Crystal record: In2Si (I4/mcm)

In2Si was modelled from In2Al (I4/mcm) by replacing Al by Si.

r2SCAN: meta-GGA DFT (our DFT code), gave the structure
PBEsol: plane-wave DFT (our DFT code), relaxed for itself

Computing times, on virtual CPUs of a shared Intel Xeon server
Method | k-points | One run
r2SCAN (our DFT code) | 8×8×8 | 66 s on 1 CPU
PBEsol (our DFT code) | 8×8×8 | 38 s on 1 CPU
rMS-RPBEl (VASP) | 8×8×8 | not given
r2SCAN+D3(BJ)-ATM (our DFT code) | 8×8×8 | 30 s on 1 CPU
HSE06 (our DFT code) | 7×7×7 | 59 s on 6 CPUs
HSEsol (our DFT code) | 7×7×7 | 80 s on 4 CPUs
One run is the wall time to compute the 6-atom cell from scratch, at fixed geometry with those k-points, plus any analysis of its bands, orbitals and charges, which differs between methods.

r2SCAN: This metal's phonons change too much with the k-mesh or smearing to give. The plasma energy is the unscreened one, from the bands' slopes on the Fermi surface, which was sampled on a fine grid of its own, and not on the k-mesh. It is not the plasmon's energy, which is shifted by transitions between bands. Among metals that have been measured, Drude fits to optical data mostly come within 10% of such values for simple and noble metals. They are up to about 40% lower for transition metals and their compounds, and lower still for strongly correlated ones. The mean over directions is a root mean square. The product ρλ of resistivity and mean free path follows from the Fermi surface alone, which was sampled on a fine grid of its own, and not on the k-mesh. It assumes one mean free path λ for all electrons, and gives neither ρ nor λ by itself. The smaller it is, the less resistivity a thin film's or wire's surfaces add. As a guide to real films it is rough: among metals that have been measured, fits to resistivity against thickness match it for some, and are larger for most, at times tenfold. The mean over directions is a harmonic one.

Tetragonal, I4/mcm (No. 140), with a = 7.137 Å, c = 5.385 Å
Si 4a (0, 0, 1/4)
In 8h (0.345, 0.155, 0)

Property | Method and value
Formation energy (eV/atom) | r2SCAN gives 0.281, PBEsol gives 0.197
Volume per atom (Å³) | r2SCAN gives 22.86, PBEsol gives 22.24
Drude plasma energy (mean over directions), in eV | r2SCAN gives 8.84, PBEsol gives 9.04
Resistivity times mean free path, ρλ (mean over directions), in 10⁻¹⁶ Ω m² | r2SCAN gives 8.18, PBEsol gives 7.73

It has no band gap in r2SCAN, and the states at the Fermi level are mainly In p, Si p and In s. It has none in HSE06 or HSEsol either.

At 0 K, r2SCAN finds it unstable, with imaginary vibration at the zone centre (down to 33i cm⁻¹). In r2SCAN it is unstable against its elements.